Relaxed structures: HfTi2NbN4

One point defect at a time was put into HfTi2NbN4: Hf-on-Ti antisite (site 2 of 2); Nb vacancy; Hf vacancy. The perfect cell has 32 atoms. Its lattice was held, and the atoms relaxed.

A neutral Hf-on-Ti antisite (site 2 of 2) in HfTi2NbN4 (P3m1), 32-atom cell, relaxed in PBE (Quantum ESPRESSO):
{"group": "P3m1", "cell": {"a": 6.022, "c": 10.636}, "sites": [["Hf", "1a", 0, 0, 0.3687], ["Hf", "1a", 0, 0, 0.8821], ["Hf", "3d", 0.5002, 0.0003, 0.8821], ["N", "1b", "1/3", "2/3", 0.0095], ["N", "1b", "1/3", "2/3", 0.2491], ["N", "1b", "1/3", "2/3", 0.4944], ["N", "1b", "1/3", "2/3", 0.7469], ["N", "3d", 0.3329, 0.1664, 0.0095], ["N", "3d", 0.3331, 0.1666, 0.747], ["N", "3d", 0.3383, 0.1692, 0.496], ["N", "3d", 0.3393, 0.1696, 0.2477], ["Nb", "1c", "2/3", "1/3", 0.6206], ["Nb", "3d", 0.1673, 0.3346, 0.6208], ["Ti", "1c", "2/3", "1/3", 0.1306], ["Ti", "3d", 0.0016, 0.5008, 0.367], ["Ti", "3d", 0.1674, 0.3348, 0.1291]]}

A neutral Nb vacancy in HfTi2NbN4 (P3m1), 32-atom cell, relaxed in PBE (Quantum ESPRESSO):
{"group": "P3m1", "cell": {"a": 6.022, "c": 10.636}, "sites": [["Hf", "1c", "2/3", "1/3", 0.8854], ["Hf", "3d", 0.1686, 0.3371, 0.8745], ["N", "1a", 0, 0, 0.0076], ["N", "1a", 0, 0, 0.251], ["N", "1a", 0, 0, 0.495], ["N", "1a", 0, 0, 0.7426], ["N", "3d", 0.0024, 0.5012, 0.2512], ["N", "3d", 0.0031, 0.5016, 0.0098], ["N", "3d", 0.5064, 0.0127, 0.7489], ["N", "3d", 0.5065, 0.0131, 0.4913], ["Nb", "3d", 0.3457, 0.1729, 0.6183], ["Ti", "1b", "1/3", "2/3", 0.1313], ["Ti", "1c", "2/3", "1/3", 0.3655], ["Ti", "3d", 0.1696, 0.3393, 0.3756], ["Ti", "3d", 0.3304, 0.1652, 0.1313]]}

A neutral Hf vacancy in HfTi2NbN4 (P3m1), 32-atom cell, relaxed in PBE (Quantum ESPRESSO):
{"group": "P3m1", "cell": {"a": 6.022, "c": 10.636}, "sites": [["Hf", "3d", 0.5045, 0.0089, 0.8804], ["N", "1b", "1/3", "2/3", 0.0063], ["N", "1b", "1/3", "2/3", 0.2486], ["N", "1b", "1/3", "2/3", 0.4933], ["N", "1b", "1/3", "2/3", 0.7496], ["N", "3d", 0.3296, 0.1648, 0.4934], ["N", "3d", 0.3331, 0.1666, 0.2519], ["N", "3d", 0.3434, 0.1717, 0.7442], ["N", "3d", 0.3436, 0.1718, 0.013], ["Nb", "1c", "2/3", "1/3", 0.6154], ["Nb", "3d", 0.1652, 0.3305, 0.6236], ["Ti", "1a", 0, 0, 0.3676], ["Ti", "1c", "2/3", "1/3", 0.1358], ["Ti", "3d", 0.0037, 0.5018, 0.3657], ["Ti", "3d", 0.1635, 0.327, 0.1282]]}
